Relaxed structures: CdZn5S6

One point defect at a time was put into CdZn5S6: S vacancy (site 2 of 6); Zn vacancy (site 3 of 5). The perfect cell has 48 atoms. Its lattice was held, and the atoms relaxed.

CdZn5S6 (P3m1), relaxed in PBEsol (Quantum ESPRESSO):
{"group": "P3m1", "cell": {"a": 3.829, "c": 18.928}, "sites": [["Cd", "1a", 0, 0, 0.0035], ["S", "1a", 0, 0, 0.1357], ["S", "1a", 0, 0, 0.6226], ["S", "1b", "1/3", "2/3", 0.2979], ["S", "1b", "1/3", "2/3", 0.946], ["S", "1c", "2/3", "1/3", 0.46], ["S", "1c", "2/3", "1/3", 0.7848], ["Zn", "1a", 0, 0, 0.5], ["Zn", "1b", "1/3", "2/3", 0.1755], ["Zn", "1b", "1/3", "2/3", 0.8242], ["Zn", "1c", "2/3", "1/3", 0.3376], ["Zn", "1c", "2/3", "1/3", 0.6624]]}

A neutral S vacancy (site 2 of 6) in CdZn5S6 (P3m1), 48-atom cell, relaxed in PBEsol (Quantum ESPRESSO):
47
Lattice="7.6576 0 0 -3.8288 6.6316 0 0 0 18.9284" pbc="T T T"
Cd 0.024 0.011 0.05
Cd 1.911 3.308 0.053
Cd -0.006 6.628 0.053
Cd -1.893 3.325 0.158
S 0.072 0.039 2.572
S 3.889 0.04 2.566
S 1.981 3.344 2.566
S -1.825 3.364 2.676
Zn 1.979 5.561 3.316
Zn 0.111 2.226 3.421
Zn 3.883 2.239 3.366
Zn -1.843 5.611 3.421
S 1.979 5.561 5.628
S 3.906 2.252 5.687
S 0.194 2.207 5.759
S -1.818 5.692 5.759
Zn 5.86 1.157 6.326
Zn 3.934 4.492 6.326
Zn 0.044 4.443 6.4
Zn 2.115 1.218 6.944
S 5.687 1.141 8.654
S 3.835 4.35 8.654
S 0.068 4.458 8.71
Zn 3.541 0.24 9.207
Zn 1.981 2.942 9.207
Zn -1.838 3.357 9.423
Zn 3.336 6.344 9.587
S 3.725 0 11.6
S 1.865 3.221 11.6
S 5.7 3.288 11.738
S 3.743 6.579 11.795
Zn -0.019 4.407 12.399
Zn 1.877 1.081 12.511
Zn 5.621 1.078 12.483
Zn 3.747 4.325 12.483
S -0.016 4.409 14.746
S 1.871 1.078 14.826
S 5.688 1.082 14.806
S 3.783 4.381 14.806
Zn -0.05 2.207 15.555
Zn 3.79 2.185 15.608
Zn -1.94 5.48 15.555
Zn 1.88 5.504 15.58
S -0.021 2.226 17.876
S 3.859 2.225 17.918
S -1.908 5.496 17.876
S 1.923 5.528 17.889

A neutral Zn vacancy (site 3 of 5) in CdZn5S6 (P3m1), 48-atom cell, spin-polarized, relaxed in PBEsol (Quantum ESPRESSO):
{"group": "P3m1", "cell": {"a": 7.658, "c": 18.928}, "sites": [["Cd", "1c", "2/3", "1/3", 0.0026], ["Cd", "3d", 0.1663, 0.3326, 0.0031], ["S", "1a", 0, 0, 0.4612], ["S", "1a", 0, 0, 0.7766], ["S", "1b", "1/3", "2/3", 0.2984], ["S", "1b", "1/3", "2/3", 0.9453], ["S", "1c", "2/3", "1/3", 0.1352], ["S", "1c", "2/3", "1/3", 0.6241], ["S", "3d", 0.0001, 0.5001, 0.4608], ["S", "3d", 0.1655, 0.3311, 0.6241], ["S", "3d", 0.1667, 0.3333, 0.1355], ["S", "3d", 0.3331, 0.1666, 0.9446], ["S", "3d", 0.3332, 0.1666, 0.2983], ["S", "3d", 0.5007, 0.0014, 0.7847], ["Zn", "1a", 0, 0, 0.3393], ["Zn", "1b", "1/3", "2/3", 0.1762], ["Zn", "1b", "1/3", "2/3", 0.8218], ["Zn", "1c", "2/3", "1/3", 0.5017], ["Zn", "3d", 0.0064, 0.5032, 0.6611], ["Zn", "3d", 0.167, 0.334, 0.5038], ["Zn", "3d", 0.3207, 0.1603, 0.8208], ["Zn", "3d", 0.3334, 0.1667, 0.1761], ["Zn", "3d", 0.5001, 0.0002, 0.3389]]}
